Relaxed structures: K4Cu2SbBi

In K4Cu2SbBi, a fraction x of the Cu atoms was replaced by Ag. Every composition used one cell of 8 atoms with 2 of these sites, and the atoms and the lattice relaxed.

K4Cu2SbBi (Amm2), relaxed in PBEsol (GPAW):
{"group": "Amm2", "cell": {"a": 6.226, "b": 10.551, "c": 7.842}, "sites": [["Bi", "2a", 0, 0, 0.4234], ["Cu", "4c", 0.2792, 0, 0.6662], ["K", "4d", 0, 0.1647, 0.0002], ["K", "4e", 0.5, 0.1724, 0.3224], ["Sb", "2b", 0.5, 0, 0.9306]]}

K4Cu2SbBi (Amm2), relaxed in PBEsol+U (VASP):
{"group": "Amm2", "cell": {"a": 6.242, "b": 10.561, "c": 7.875}, "sites": [["Bi", "2a", 0, 0, 0.4234], ["Cu", "4c", 0.2757, 0, 0.6673], ["K", "4d", 0, 0.1647, 0.0017], ["K", "4e", 0.5, 0.1717, 0.321], ["Sb", "2b", 0.5, 0, 0.928]]}

K4Cu2SbBi (Amm2), relaxed in N12 (VASP):
{"group": "Amm2", "cell": {"a": 6.342, "b": 10.687, "c": 7.907}, "sites": [["Bi", "2a", 0, 0, 0.4245], ["Cu", "4c", 0.2748, 0, 0.6704], ["K", "4d", 0, 0.1636, 0.9948], ["K", "4e", 0.5, 0.1716, 0.3239], ["Sb", "2b", 0.5, 0, 0.9287]]}

K4CuAgSbBi (Cm), relaxed in PBEsol (GPAW):
{"group": "Cm", "cell": {"a": 8.074, "b": 10.513, "c": 6.21, "beta": 91.61}, "sites": [["Ag", "2a", 0.3318, 0, 0.262], ["Bi", "2a", 0.0912, 0.5, 0.9867], ["Cu", "2a", 0.3288, 0, 0.7395], ["K", "4b", 0.1833, 0.3261, 0.4989], ["K", "4b", 0.4908, 0.3313, 0.001], ["Sb", "2a", 0.0687, 0, 0.5119]]}

K4CuAgSbBi (Cm), relaxed in PBEsol+U (VASP):
{"group": "Cm", "cell": {"a": 8.098, "b": 10.531, "c": 6.227, "beta": 91.46}, "sites": [["Ag", "2a", 0.3317, 0, 0.2621], ["Bi", "2a", 0.0903, 0.5, 0.9863], ["Cu", "2a", 0.3292, 0, 0.7388], ["K", "4b", 0.1837, 0.3265, 0.4983], ["K", "4b", 0.4902, 0.3314, 0.0019], ["Sb", "2a", 0.0695, 0, 0.5124]]}

K4CuAgSbBi (Cm), relaxed in N12 (VASP):
{"group": "Cm", "cell": {"a": 8.164, "b": 10.639, "c": 6.316, "beta": 91.58}, "sites": [["Ag", "2a", 0.3298, 0, 0.2611], ["Bi", "2a", 0.0898, 0.5, 0.9864], ["Cu", "2a", 0.3261, 0, 0.7414], ["K", "4b", 0.1827, 0.3261, 0.4985], ["K", "4b", 0.4937, 0.332, 0.0009], ["Sb", "2a", 0.0701, 0, 0.5124]]}

K4Ag2SbBi (Amm2), relaxed in r2SCAN (VASP):
{"group": "Amm2", "cell": {"a": 6.315, "b": 10.571, "c": 8.39}, "sites": [["Ag", "4c", 0.2525, 0, 0.6714], ["Bi", "2a", 0, 0, 0.3998], ["K", "4d", 0, 0.1703, 0.0139], ["K", "4e", 0.5, 0.1738, 0.3135], ["Sb", "2b", 0.5, 0, 0.9343]]}

K4Ag2SbBi (Amm2), relaxed in PBEsol (GPAW):
{"group": "Amm2", "cell": {"a": 6.233, "b": 10.492, "c": 8.251}, "sites": [["Ag", "4c", 0.2526, 0, 0.6714], ["Bi", "2a", 0, 0, 0.3977], ["K", "4d", 0, 0.1711, 0.0123], ["K", "4e", 0.5, 0.1748, 0.3149], ["Sb", "2b", 0.5, 0, 0.9366]]}

K4Ag2SbBi (Amm2), relaxed in PBEsol+U (VASP):
{"group": "Amm2", "cell": {"a": 6.244, "b": 10.515, "c": 8.264}, "sites": [["Ag", "4c", 0.2525, 0, 0.6714], ["Bi", "2a", 0, 0, 0.3979], ["K", "4d", 0, 0.1711, 0.0123], ["K", "4e", 0.5, 0.1747, 0.3151], ["Sb", "2b", 0.5, 0, 0.9362]]}

K4Ag2SbBi (Amm2), relaxed in N12 (VASP):
{"group": "Amm2", "cell": {"a": 6.358, "b": 10.616, "c": 8.337}, "sites": [["Ag", "4c", 0.2544, 0, 0.6725], ["Bi", "2a", 0, 0, 0.3996], ["K", "4d", 0, 0.1705, 0.0098], ["K", "4e", 0.5, 0.1752, 0.3157], ["Sb", "2b", 0.5, 0, 0.9361]]}
